Relaxed structures from a DFT study of interstitial P in Pb2ZrTiO6 (R3m)

They can include metastable forms and reference structures, such as a clean host or a free molecule. Learned potentials proposed many of the starting structures, and made any amorphous part.

A periodic cell (O78PPb26Ti13Zr13, charge +2, atomic moments summing to 0.7 μB), relaxed in r2SCAN:
131
Lattice="11.4679 -3.3105 4.7477 8.6009 1.6552 -9.4954 2.867 8.2762 9.4954" pbc="T T T"
O 10 2.358 -7.648
Ti 8.573 1.628 -6.239
O 8.624 3.338 -5.379
O 7.161 0.838 -5.292
O 10.012 0.804 -5.324
O 12.907 0.806 -5.32
O 15.796 0.881 -5.325
Pb 11.413 3.336 -4.842
Zr 11.429 -0.009 -3.898
Zr 8.657 4.954 -3.86
Zr 17.156 -0.014 -3.847
O 18.712 -0.869 -2.866
O 12.978 -0.821 -2.87
O 15.639 -0.839 -2.855
O 11.502 1.743 -2.872
O 5.74 1.761 -2.872
O 17.153 1.813 -2.905
O 7.046 4.132 -2.944
O 12.722 4.158 -2.912
O 10.028 3.996 -2.815
Pb 14.115 1.467 -2.507
Pb 11.436 6.599 -2.456
Pb 8.579 1.721 -2.447
Ti 16.829 3.353 -1.591
Ti 14.313 -1.679 -1.487
Ti 5.722 3.326 -1.523
Ti 11.454 3.293 -1.499
O 2.899 0.028 -0.612
O 8.561 0.018 -0.588
O 14.272 0.003 -0.561
O 7.188 2.536 -0.598
O 12.872 2.496 -0.574
O 15.644 2.496 -0.563
O 18.516 2.598 -0.602
O 11.457 4.972 -0.563
O 17.06 4.969 -0.601
O 4.306 2.538 -0.548
O 10.046 2.452 -0.548
O 10.006 7.472 -0.52
O 12.861 7.528 -0.549
Pb 11.395 -0.024 -0.082
Pb 11.428 9.742 -0.119
Pb 5.797 -0.076 -0.05
Pb 17.185 -0.06 -0.046
Pb 8.558 4.975 -0.028
Pb 14.235 4.953 -0.034
Zr 2.951 1.598 0.831
Zr 14.299 1.626 0.88
Zr 8.576 1.674 0.869
Zr 11.431 6.583 0.897
Zr 17.152 6.589 0.865
O 14.247 3.423 1.842
O 11.531 -1.52 1.866
O 7.095 0.749 1.873
O 4.408 0.754 1.884
O 10.071 0.754 1.878
O 15.823 0.768 1.868
O 12.729 0.886 1.892
O 2.76 3.365 1.875
O 8.59 3.406 1.913
O 20.064 3.409 1.886
O 7.228 5.743 1.854
O 9.92 5.749 1.915
O 15.647 5.749 1.887
O 12.985 5.795 1.881
O 18.687 5.764 1.915
O 11.413 8.366 1.886
Pb 11.532 3.186 2.212
Pb 14.3 -1.689 2.284
Pb 8.52 -1.632 2.326
Pb 17.295 3.278 2.277
Pb 5.757 3.435 2.268
Pb 8.583 8.205 2.293
Pb 14.293 8.254 2.285
Ti 5.69 0.012 3.229
Ti 11.444 -0.01 3.211
Ti 14.364 4.975 3.22
Ti 8.609 4.94 3.27
Ti 20.048 4.963 3.266
O 17.213 1.678 4.14
O 12.873 4.147 4.131
O 4.358 4.164 4.107
O 10.013 -0.797 4.193
O 12.907 -0.797 4.162
O 5.766 1.648 4.183
O 11.406 1.659 4.192
O 15.749 4.135 4.167
O 18.617 4.13 4.181
O 7.121 4.195 4.168
O 14.322 6.608 4.189
O 20.018 6.628 4.213
O 8.571 6.652 4.156
O 9.967 4.158 4.295
O 1.677 4.044 4.401
Pb 8.476 1.496 4.544
Pb 14.373 1.589 4.699
Pb 5.756 6.588 4.675
Pb 17.174 6.612 4.701
Pb 11.44 6.653 4.678
Zr 11.551 3.391 5.478
Zr 5.65 3.333 5.57
Zr 17.172 3.327 5.61
Zr 8.581 8.278 5.62
Pb 11.621 -0.522 6.505
O 7.249 2.505 6.549
O 15.704 2.356 6.593
O 13.018 2.5 6.611
O 5.679 5.069 6.628
O 11.522 5.053 6.631
O 17.183 5.075 6.634
O 7.103 7.349 6.618
O 10.091 7.356 6.61
O 12.779 7.423 6.618
O 4.43 7.46 6.628
O 10.07 2.411 6.832
Pb 8.558 5.046 7.037
Pb 14.28 4.924 7.059
P 10.977 1.653 7.916
Ti 11.458 6.672 7.946
Ti 14.292 1.638 7.999
Ti 5.719 6.614 7.985
O 14.32 3.325 8.928
O 7.162 5.832 8.931
O 10.028 5.788 8.913
O 15.759 5.796 8.93
O 18.626 5.831 8.948
O 12.914 5.859 8.936
Pb 11.552 3.748 9.544
Zr 14.384 4.986 10.388
O 8.618 6.701 11.36
O 12.891 4.137 11.495

A periodic cell (O78PPb26Ti13Zr13, charge +4, atomic moments summing to 0.7 μB), relaxed in r2SCAN:
131
Lattice="11.4679 -3.3105 4.7477 8.6009 1.6552 -9.4954 2.867 8.2762 9.4954" pbc="T T T"
O 10.006 2.37 -7.581
Ti 8.657 1.656 -6.24
O 10.019 0.791 -5.27
O 12.885 0.848 -5.293
O 7.151 0.851 -5.309
O 8.548 3.317 -5.305
O 15.739 0.829 -5.248
Pb 11.593 3.335 -4.806
Zr 17.229 0.009 -3.853
Zr 8.688 4.935 -3.861
Zr 11.544 0.003 -3.834
O 18.746 -0.896 -2.871
O 5.558 1.879 -2.909
O 7.038 4.136 -2.89
O 12.853 4.06 -2.864
O 15.733 -0.952 -2.847
O 13.028 -0.836 -2.798
O 17.257 1.735 -2.833
O 11.409 1.755 -2.843
O 10.141 4.091 -2.825
Pb 14.468 1.888 -2.59
Pb 8.855 1.601 -2.496
Pb 11.546 6.69 -2.435
Ti 5.791 3.216 -1.569
Ti 14.354 -1.653 -1.501
Ti 11.471 3.368 -1.499
Ti 17.213 3.377 -1.5
O 15.798 2.426 -0.572
O 4.294 2.504 -0.559
O 11.425 4.985 -0.552
O 2.873 0.007 -0.535
O 8.608 0.044 -0.545
O 10.054 2.49 -0.549
O 12.92 2.542 -0.549
O 18.626 2.49 -0.53
O 7.12 2.589 -0.498
O 17.163 4.944 -0.488
O 12.957 7.403 -0.522
O 10.088 7.47 -0.532
O 14.44 -0.112 -0.416
Pb 17.373 0.157 -0.207
Pb 14.471 5.199 -0.179
Pb 11.359 -0.021 -0.059
Pb 0.042 0.028 -0.01
Pb 5.784 0.018 -0.023
Pb 8.727 4.996 -0.044
Zr 14.218 1.591 0.662
Zr 2.913 1.663 0.897
Zr 8.591 1.697 0.883
Zr 11.506 6.629 0.904
O 11.464 -1.536 1.89
O 4.359 0.711 1.899
O 7.071 0.82 1.915
O 10.106 0.781 1.882
O 12.813 0.807 1.896
O 8.686 3.422 1.9
O 20.071 3.415 1.885
Pb 17.743 3.62 1.896
O 12.995 5.587 1.88
O 7.204 5.66 1.876
O 15.677 5.748 1.881
O 18.731 5.742 1.885
O 9.937 5.784 1.887
O 11.482 8.349 1.924
O 2.876 3.362 2.011
O 15.762 1.133 2.139
O 14.615 3.171 2.119
Pb 8.608 -1.649 2.305
Pb 14.316 -1.636 2.336
Pb 11.395 3.292 2.328
Pb 5.76 3.374 2.324
Pb 8.686 8.337 2.294
Pb 14.416 8.47 2.294
Ti 11.416 -0.019 3.212
P 15.569 2.38 3.21
Ti 14.255 5.069 3.209
Ti 5.779 0.037 3.271
Ti 8.617 4.997 3.261
Ti 20.153 5.002 3.299
O 16.928 1.805 4.006
O 15.768 3.842 4.001
O 9.999 -0.829 4.164
O 12.859 -0.833 4.224
O 11.403 1.642 4.223
O 5.675 1.663 4.211
O 7.186 4.117 4.194
O 10.037 4.143 4.191
O 12.927 4.1 4.205
O 18.677 4.146 4.187
O 4.316 4.172 4.238
O 8.601 6.608 4.228
O 20.074 6.643 4.183
O 14.4 6.526 4.292
Pb 8.695 1.684 4.699
Pb 5.804 6.699 4.686
Pb 17.29 6.678 4.707
Pb 11.461 6.759 4.733
Pb 13.819 1.424 4.87
Zr 17.234 3.311 5.646
Zr 5.774 3.378 5.628
Zr 8.591 8.359 5.604
Zr 11.443 3.425 5.655
O 9.912 2.48 6.638
O 17.078 5.062 6.556
O 10.073 7.449 6.637
O 7.192 2.343 6.669
O 15.656 2.48 6.668
O 5.754 5.06 6.695
O 11.425 5.136 6.666
O 4.403 7.402 6.676
O 7.114 7.401 6.66
O 12.788 7.493 6.658
O 12.879 2.468 6.765
Pb 14.454 4.914 7.038
Pb 8.662 5.181 7.024
Pb 11.438 0.082 7.095
Ti 14.383 1.671 8.035
Ti 5.75 6.671 7.999
Ti 11.495 6.652 8.021
O 15.782 5.745 8.924
O 18.594 5.656 8.887
O 10.004 5.867 8.941
O 12.907 0.853 8.985
O 14.291 3.325 8.983
O 7.155 5.774 8.968
O 12.885 5.828 8.981
Pb 11.695 3.357 9.363
Zr 8.616 5.031 10.386
Zr 14.381 4.985 10.389
O 12.848 4.085 11.391
O 8.632 6.742 11.413

A periodic cell (O36PPb12Ti6Zr6, charge -3), relaxed in r2SCAN:
61
Lattice="5.7339 -6.621 -4.7477 -2.867 8.2762 -4.7477 5.7339 6.621 4.7477" pbc="T T T"
O 4.355 3.055 -6.945
Ti 2.943 1.63 -6.334
O 4.294 5.731 -5.351
O 5.613 -1.703 -5.276
O 2.545 3.416 -5.252
O 7.138 5.834 -5.25
O 4.141 0.858 -5.097
O 1.352 5.949 -5.123
Pb 3.06 -1.647 -5.011
Pb 0.17 3.264 -4.996
Pb 5.913 3.363 -5.026
Zr 5.787 -0.017 -3.904
Zr 2.963 4.951 -3.933
Zr 8.706 5.197 -3.931
P -1.627 7.57 -3.576
O 4.25 -0.927 -2.911
O 4.408 4.049 -2.913
O 1.483 9.018 -2.935
O 7.228 9.039 -2.939
O 7.213 -0.922 -2.829
O 7.159 3.906 -2.824
O 2.95 6.734 -2.829
O 5.597 1.617 -2.684
Pb 8.702 1.982 -2.713
O 1.419 4.041 -2.731
O 4.225 9.185 -2.733
Pb 3.13 1.634 -2.613
Pb 5.854 -3.395 -2.529
Pb 0.457 6.434 -2.484
Pb 5.869 6.693 -2.512
O 8.084 6.304 -2.258
Ti 2.899 -1.682 -1.598
Ti 8.559 -1.615 -1.593
Ti 0.058 3.32 -1.576
Ti 5.788 3.319 -1.569
Ti 2.934 8.295 -1.516
O 3.195 0.144 -0.805
O 4.333 12.183 -0.816
O 9.868 2.558 -0.654
O 4.175 2.642 -0.557
O 5.653 5.027 -0.608
O 2.719 9.975 -0.576
O 8.528 -0.05 -0.54
O 1.374 7.594 -0.488
O 6.943 7.675 -0.523
O 1.202 2.379 -0.419
O 7.016 2.491 -0.432
O 4.185 7.516 -0.44
Pb 5.593 0.01 -0.198
Pb 3.101 4.761 -0.104
Zr 2.736 1.494 0.832
Zr 8.578 1.682 0.82
Zr 5.784 6.635 0.811
O 2.918 3.412 1.809
O 8.719 3.387 1.889
O 4.221 5.714 1.855
O 7.22 5.818 1.95
O 5.602 8.415 1.864
O 4.322 10.744 1.876
Pb 5.733 3.202 2.222
Pb 5.395 6.823 4.071

A periodic cell (O36PPb12Ti6Zr6, charge -1), relaxed in r2SCAN:
61
Lattice="5.7339 -6.621 -4.7477 -2.867 8.2762 -4.7477 5.7339 6.621 4.7477" pbc="T T T"
O 4.287 2.484 -7.531
O 1.566 2.718 -7.388
Ti 2.874 1.695 -6.201
P 1.201 4.94 -5.748
O 4.214 5.875 -5.377
O 5.839 -1.65 -5.258
O 4.286 0.675 -5.308
O 6.998 5.738 -5.124
O 3.272 3.074 -4.989
Pb 5.684 3.289 -4.886
O 1.25 6.293 -4.742
Zr 5.656 -0.005 -3.897
Zr 2.907 4.922 -3.872
Zr 8.574 4.994 -3.911
O 1.604 -0.689 -2.95
O 7.331 -0.747 -2.895
O 5.754 1.815 -2.95
O -1.212 4.234 -2.902
O 4.599 4.286 -2.861
O 3.121 6.74 -2.85
O 8.649 6.771 -2.89
O 1.576 9.001 -2.899
Pb 6.039 -3.223 -2.79
O 4.316 -0.866 -2.675
O 1.547 4.063 -2.687
O 7.289 4.05 -2.702
O 4.32 9.126 -2.746
Pb 8.427 1.633 -2.472
Pb 2.671 1.707 -2.547
Pb -0.15 6.54 -2.502
Pb 5.607 6.559 -2.494
Ti 2.768 -1.527 -1.646
Ti 2.799 8.218 -1.554
Ti 8.67 -1.664 -1.486
Ti 0.001 3.313 -1.499
Ti 5.724 3.274 -1.523
O 4.096 12.598 -0.664
O 2.613 0.135 -0.576
O 7.099 2.314 -0.623
O 4.289 2.545 -0.576
O 1.436 7.462 -0.571
O 8.592 -0.003 -0.489
O 1.402 2.547 -0.45
O 9.996 2.606 -0.543
O 5.882 4.917 -0.474
O 4.201 7.253 -0.506
O 7.179 7.503 -0.525
O 2.914 9.915 -0.547
Pb 8.411 4.952 -0.29
Pb 5.877 -0.085 -0.125
Pb 0.172 -0.001 -0.104
Pb 2.768 4.988 -0.121
Pb 5.398 9.61 -0.088
Zr 2.936 1.649 0.846
Zr 8.674 1.662 0.873
Zr 5.672 6.601 0.878
O 8.176 3.533 1.548
O 2.882 3.417 1.919
O 4.337 5.681 2.043
O 5.815 8.302 2.07
Pb 5.866 3.22 2.187

A periodic cell (O36PPb12Ti6Zr6, charge -1), relaxed in r2SCAN:
61
Lattice="5.7339 -6.621 -4.7477 -2.867 8.2762 -4.7477 5.7339 6.621 4.7477" pbc="T T T"
O 4.172 2.562 -7.526
Pb 2.909 4.9 -7.156
Ti 2.884 1.636 -6.273
O 5.581 -1.701 -5.257
O 4.247 0.756 -5.295
Pb 5.777 2.994 -5.274
O 1.5 5.78 -5.301
O 2.832 3.226 -5.17
O 4.495 5.569 -5.213
Pb 2.922 -1.505 -4.862
Pb 0.063 3.449 -4.814
Zr 8.645 5.012 -3.995
Zr 5.779 -0.05 -3.833
Zr 2.971 4.944 -3.832
P 6.215 4.704 -3.302
O 8.665 6.776 -2.957
O 0.146 1.759 -2.854
O 5.785 1.77 -2.925
O 1.182 4.315 -2.889
O 4.156 -0.773 -2.79
O 3.015 6.672 -2.796
O 1.41 8.887 -2.835
O 4.101 9.244 -2.759
O 7.27 9.173 -2.798
O 7.129 -0.959 -2.664
Pb 2.831 1.651 -2.515
Pb 8.617 1.778 -2.545
Pb 0.097 6.573 -2.516
Pb 5.685 7.172 -2.498
O 3.747 3.804 -2.34
O 7.433 4.078 -2.309
Ti 2.916 -1.666 -1.501
Ti 8.663 -1.633 -1.536
Ti 5.631 3.25 -1.498
Ti -0.01 3.329 -1.537
Ti 2.861 8.31 -1.507
O 1.742 12.662 -0.811
O 10.018 2.418 -0.611
O 1.465 2.573 -0.573
O 1.426 7.307 -0.56
O 7.214 7.296 -0.562
O 2.676 -0.121 -0.46
O 4.37 2.115 -0.517
O 7.078 2.277 -0.495
O 4.248 7.527 -0.47
O 4.443 12.188 -0.549
O 8.603 -0.127 -0.354
O 2.604 9.838 -0.422
O 5.471 4.756 -0.296
Pb 2.952 4.945 -0.232
Pb 5.788 0.127 -0.112
Zr 2.844 1.625 0.837
Zr 8.595 1.743 0.827
Zr 5.7 6.643 0.865
O 3.022 3.409 1.843
O 8.683 3.451 1.846
O 4.328 10.574 1.828
O 4.09 5.99 1.915
O 7.097 5.626 1.966
Pb 5.783 3.453 2.077
Pb 5.669 6.61 4.576

A periodic cell (O36PPb12Ti6Zr6, charge -1), relaxed in r2SCAN:
61
Lattice="5.7339 -6.621 -4.7477 -2.867 8.2762 -4.7477 5.7339 6.621 4.7477" pbc="T T T"
O 3.2 0.116 -7.628
O 4.19 2.667 -7.496
P 1.384 3.301 -6.714
Ti 2.927 1.586 -6.248
O 4.542 0.866 -5.389
O 1.38 5.632 -5.362
O 4.321 5.719 -5.341
O 5.894 -1.647 -5.207
O 7.148 5.965 -5.157
Pb 5.565 3.253 -4.97
O 3.286 3.049 -4.717
Zr 2.794 4.93 -3.968
Zr 5.646 -0.001 -3.886
Zr 8.534 4.991 -3.891
O 7.13 8.582 -3.01
O 7.287 -0.7 -2.851
O 5.828 1.856 -2.927
O 3 6.754 -2.92
O 4.1 9.26 -2.901
Pb 5.994 -3.136 -2.792
O 0.089 1.81 -2.798
O 4.203 -0.779 -2.735
O 1.403 4.154 -2.75
O 7.114 4.331 -2.671
O 1.437 9.002 -2.742
O 1.412 -0.636 -2.582
Pb 8.359 1.497 -2.609
Pb 2.656 1.712 -2.644
O 4.409 4.288 -2.639
Pb -0.087 6.526 -2.578
Pb 5.524 6.535 -2.582
Ti 2.854 -1.643 -1.575
Ti 8.655 -1.638 -1.503
Ti -0.05 3.31 -1.499
Ti 5.648 3.34 -1.542
Ti 2.793 8.297 -1.527
O 7.241 2.545 -0.658
O 4.423 7.552 -0.596
O 4.278 12.34 -0.583
O 8.388 0.018 -0.538
O 4.436 2.395 -0.478
O 1.497 2.506 -0.515
O 1.607 7.372 -0.467
O 2.811 9.904 -0.463
O 10.172 2.47 -0.377
Pb 8.373 4.896 -0.387
O 7.39 7.311 -0.42
O 2.803 -0.143 -0.318
O 5.837 4.899 -0.318
Pb 0.199 -0.049 -0.224
Pb 2.689 5.006 -0.176
Pb 5.762 -0.005 -0.084
Pb 5.336 9.879 -0.005
Zr 8.545 1.723 0.734
Zr 2.904 1.67 0.855
Zr 5.71 6.619 0.877
O 8.224 3.659 1.676
O 2.928 3.489 1.876
O 4.215 5.9 2.01
Pb 5.888 3.31 2.159
O 4.313 10.83 2.172

A periodic cell (O36PPb12Ti6Zr6, charge +3), relaxed in r2SCAN:
61
Lattice="5.7339 -6.621 -4.7477 -2.867 8.2762 -4.7477 5.7339 6.621 4.7477" pbc="T T T"
O 4.097 2.453 -7.474
O 1.64 2.59 -7.373
P 2.936 3.379 -6.937
Ti 2.821 1.046 -6.172
O 5.997 -1.633 -5.353
O 2.974 3.105 -5.376
O 1.401 5.756 -5.355
O 4.221 5.916 -5.359
O 4.297 0.527 -5.325
O 7.063 5.63 -5.273
Pb 5.833 3.41 -4.85
Zr 5.796 0.119 -3.891
Zr 8.62 4.892 -3.899
Zr 2.855 4.996 -3.94
O 5.541 1.806 -2.883
O 1.383 4.029 -2.938
O 4.442 4.246 -2.895
O 8.385 6.638 -2.88
O 2.769 6.677 -2.851
O 3.998 -0.622 -2.793
O 7.472 -0.487 -2.834
O 7.132 3.936 -2.84
O 4.297 8.944 -2.845
O 1.547 9.15 -2.846
Pb 5.849 -2.468 -2.7
Pb 2.956 1.602 -2.524
Pb 8.622 1.673 -2.493
Pb 0.155 6.441 -2.519
Pb 5.508 6.507 -2.522
Ti 2.878 -1.62 -1.487
Ti 8.679 -1.611 -1.468
Ti 0.018 3.279 -1.472
Ti 5.754 3.322 -1.531
Ti 2.847 8.31 -1.508
O 4.25 2.494 -0.568
O 8.777 -0.013 -0.45
O 1.35 2.372 -0.529
O 7.114 2.381 -0.506
O 5.771 4.903 -0.53
O 4.202 7.332 -0.538
O 1.372 7.586 -0.547
O 2.97 9.885 -0.511
O 4.231 12.462 -0.508
O 2.725 -0.03 -0.407
O 10.027 2.645 -0.423
O 7.148 7.338 -0.388
Pb 2.85 4.998 -0.127
Pb 5.756 0.088 -0.028
Pb 8.562 4.807 -0.008
Pb 5.679 9.908 -0.003
Zr 2.934 1.746 0.827
Zr 8.593 1.654 0.84
Zr 5.649 6.588 0.884
O 2.593 3.473 1.835
O 8.491 3.422 1.902
O 5.571 8.332 1.947
O 4.431 10.794 1.929
O 4.299 5.555 1.979
O 7.083 5.733 2.056
Pb 5.835 3.405 2.251
Pb 5.959 6.537 4.295

A periodic cell (O36PPb12Ti6Zr6, charge +3), relaxed in r2SCAN:
61
Lattice="5.7339 -6.621 -4.7477 -2.867 8.2762 -4.7477 5.7339 6.621 4.7477" pbc="T T T"
O 4.284 2.301 -7.586
Ti 2.922 1.664 -6.288
P 5.666 4.865 -5.689
O 2.821 3.325 -5.365
O 5.616 -1.686 -5.29
O 4.428 5.772 -5.319
O 6.884 5.809 -5.295
O 4.165 0.735 -5.221
O 1.425 5.813 -5.23
Pb 2.978 -1.676 -4.986
Pb 0.1 3.342 -4.877
Pb 6.069 2.684 -4.501
Zr 5.658 -0.088 -3.909
Zr 2.889 4.892 -3.879
Zr 8.621 4.999 -3.907
O 7.23 -0.919 -2.957
O 4.206 -1.035 -2.866
O 4.358 3.873 -2.884
O 8.44 6.694 -2.852
O 1.488 8.918 -2.882
O 7.313 9.145 -2.936
O 7.105 3.96 -2.789
O 1.382 4.08 -2.777
O 3.024 6.564 -2.776
O 4.257 9.043 -2.786
Pb 8.927 1.964 -2.652
Pb 5.477 -3.407 -2.586
Pb 0.145 6.665 -2.562
Pb 3.088 1.72 -2.489
Pb 5.79 6.719 -2.503
O 5.501 1.401 -2.33
Ti 8.628 -1.122 -1.857
Ti 2.937 8.311 -1.588
Ti 2.884 -1.649 -1.504
Ti 0.091 3.314 -1.466
Ti 5.728 3.357 -1.414
O 1.511 7.184 -0.665
O 2.922 0.032 -0.566
O 8.497 0.164 -0.626
O 9.933 2.617 -0.554
O 5.646 5.067 -0.624
O 7.096 7.583 -0.6
Pb 2.974 5.251 -0.479
O 4.259 7.482 -0.479
O 2.699 9.874 -0.505
O 4.23 12.467 -0.543
O 1.295 2.441 -0.369
O 4.2 2.66 -0.38
Pb 5.696 0.073 -0.267
O 7.01 2.651 -0.254
Pb 0.107 0.076 -0.061
Zr 2.908 1.62 0.836
Zr 8.589 1.674 0.835
Zr 5.885 6.705 0.815
O 4.288 5.803 1.826
O 7.236 5.638 1.862
O 5.645 8.39 1.942
O 4.327 10.707 1.858
O 8.585 3.313 2.057
Pb 6.018 3.414 2.071
O 2.837 3.303 2.234

A periodic cell (O36PPb12Ti6Zr6, charge +3), relaxed in r2SCAN:
61
Lattice="5.7339 -6.621 -4.7477 -2.867 8.2762 -4.7477 5.7339 6.621 4.7477" pbc="T T T"
O 4.196 2.421 -7.593
Ti 2.856 1.795 -6.274
O 4.403 5.555 -5.399
O 5.909 -1.594 -5.341
O 4.313 0.815 -5.329
O 7.178 5.779 -5.312
O 1.52 5.935 -5.271
O 2.901 3.273 -5.174
O -1.369 6 -5.097
Pb 5.558 3.455 -4.878
Zr 5.707 0.024 -4.032
Zr 8.569 4.92 -3.989
P 4.405 7.719 -4.032
Zr 2.853 5.137 -3.902
O 4.283 8.908 -3.027
O 7.136 4.035 -2.854
O 4.301 -0.874 -2.807
O 0.156 1.803 -2.849
O 1.533 4.094 -2.781
O 4.423 4.141 -2.789
O 8.546 6.663 -2.836
O 7.182 9.041 -2.789
O 7.162 -0.917 -2.738
O 5.788 1.657 -2.672
Pb 2.613 1.857 -2.716
Pb -0.245 6.535 -2.689
O 1.526 9.192 -2.692
Pb 8.31 1.709 -2.632
Pb 5.677 -3.063 -2.486
O 2.656 6.618 -2.449
Pb 6.097 6.466 -2.296
Ti 8.62 -1.783 -1.75
Ti -0.019 3.332 -1.588
Ti 2.721 -1.63 -1.542
Ti 5.706 3.329 -1.501
Ti 2.738 8.237 -1.453
Pb 5.205 0.195 -0.841
O 1.529 2.589 -0.553
O 3.151 10.013 -0.636
O 2.953 0.057 -0.532
O 10.174 2.495 -0.496
O 7.241 2.553 -0.492
Pb 2.664 4.854 -0.505
O 5.838 4.999 -0.497
O 7.268 7.383 -0.472
O 4.41 7.607 -0.505
O 4.429 2.49 -0.421
O 8.397 -0.111 -0.277
O 1.564 7.683 -0.176
Pb 5.608 9.834 -0.234
Pb 8.468 5.237 -0.126
Zr 2.794 1.627 0.837
Zr 8.755 1.94 0.801
Zr 5.586 6.642 0.918
O 3.026 3.43 1.823
O 7.257 5.797 1.932
O 4.473 10.79 1.898
Pb 5.558 3.103 2.084
O 8.573 3.393 2.09
O 4.186 5.963 2.149
Pb 5.642 6.512 4.668

A periodic cell (O36PPb12Ti6Zr6, charge +5), relaxed in r2SCAN:
61
Lattice="5.7339 -6.621 -4.7477 -2.867 8.2762 -4.7477 5.7339 6.621 4.7477" pbc="T T T"
O 4.24 2.403 -7.475
Ti 2.82 1.644 -6.209
O 6.059 -1.551 -5.422
O 1.412 5.69 -5.251
O 7.201 5.805 -5.268
O 4.239 0.739 -5.248
O 4.391 5.791 -5.188
O 2.709 3.171 -5.124
Pb 5.726 3.312 -4.82
Zr 2.956 4.916 -4.099
Zr 5.651 -0.019 -3.845
Zr 8.53 4.897 -3.848
Pb -0.523 6.898 -2.955
O 5.891 1.715 -2.918
O 8.66 6.703 -2.882
O 4.293 -1.053 -2.822
O 7.345 -0.819 -2.832
O 0.187 1.851 -2.832
O 4.318 3.946 -2.842
O 7.041 4.13 -2.752
O 4.203 8.846 -2.843
O 1.504 8.977 -2.826
O 7.18 8.979 -2.802
Pb 5.391 -3.319 -2.654
Pb 8.365 1.571 -2.513
O 1.446 4.419 -2.547
O 2.618 6.416 -2.546
Pb 5.718 6.724 -2.474
Pb 2.834 1.798 -2.44
P 1.516 5.712 -1.59
Ti 2.889 8.376 -1.573
Ti 2.795 -1.644 -1.537
Ti 8.555 -1.624 -1.466
Ti -0.109 3.201 -1.543
Ti 5.696 3.34 -1.514
O 1.446 7.086 -0.71
O 7.197 7.222 -0.595
O 8.733 0.003 -0.535
O 4.334 2.33 -0.538
O 7.126 2.391 -0.55
O 1.462 2.507 -0.525
O 4.29 7.413 -0.506
O 4.353 12.34 -0.461
O 2.893 -0.114 -0.417
O 10.112 2.549 -0.376
O 5.618 4.85 -0.409
O 2.773 9.81 -0.438
Pb 5.631 10.167 -0.267
Pb 5.492 0.18 -0.18
Pb 8.454 5.082 -0.153
Pb 11.207 -0.027 -0.128
Pb 3.237 4.896 0.185
Zr 8.494 1.648 0.857
Zr 2.767 1.691 0.872
Zr 5.751 6.765 0.859
O 3.037 3.431 1.904
O 4.353 5.717 1.95
O 7.277 5.7 1.908
O 8.632 3.264 2.04
O 4.413 10.732 1.958
Pb 5.648 3.503 2.266
